Relaxed structures: SrPdMnGe2

Films of SrPdMnGe2 with (100) faces were cut to different thicknesses. Each has the bulk's composition, and bare surfaces. The in-plane lattice was held at the bulk's, and all atoms relaxed.

The (100) surface of SrPdMnGe2 (I-4m2), 4.3 Å film, spin-polarized, relaxed in PBEsol:
10
Lattice="4.2525 0 0 0 10.5218 0 0 0 15.1264" pbc="T T F"
Ge 2.126 9.503 6.035
Mn 0 8.177 6.232
Sr 2.126 4.827 6.509
Ge 2.126 1.326 6.936
Pd 0 2.471 7.354
Pd 2.126 7.732 7.772
Ge 0 6.587 8.191
Sr 0 10.088 8.617
Mn 2.126 2.916 8.894
Ge 0 4.242 9.092

The (100) surface of SrPdMnGe2 (I-4m2), 6.4 Å film, spin-polarized, relaxed in PBEsol:
15
Lattice="4.2525 0 0 0 10.5218 0 0 0 17.2529" pbc="T T F"
Ge 2.126 9.199 6.421
Ge 2.126 1.309 6.522
Sr 2.126 5.177 6.498
Mn 0 8.037 6.72
Pd 0 2.515 6.773
Sr 0 0.02 8.626
Mn 2.126 2.661 8.626
Ge 0 4.05 8.626
Ge 0 6.55 8.626
Pd 2.126 7.895 8.626
Pd 0 2.515 10.48
Mn 0 8.037 10.533
Ge 2.126 1.309 10.731
Sr 2.126 5.177 10.755
Ge 2.126 9.199 10.832

The (100) surface of SrPdMnGe2 (I-4m2), 8.5 Å film, spin-polarized, relaxed in PBEsol:
20
Lattice="4.2525 0 0 0 10.5218 0 0 0 19.3793" pbc="T T F"
Ge 2.126 9.187 6.375
Ge 2.126 1.359 6.508
Sr 2.126 5.143 6.554
Mn 0 8.015 6.688
Pd 0 2.539 6.77
Sr 0 0.027 8.575
Mn 2.126 2.648 8.65
Pd 2.126 7.899 8.573
Ge 0 3.969 8.72
Ge 0 6.563 8.651
Ge 2.126 1.302 10.728
Mn 0 7.909 10.73
Ge 2.126 9.23 10.659
Pd 0 2.638 10.806
Sr 2.126 5.288 10.804
Pd 2.126 7.8 12.61
Mn 2.126 2.754 12.691
Sr 0 10.404 12.826
Ge 0 6.62 12.872
Ge 0 3.926 13.004
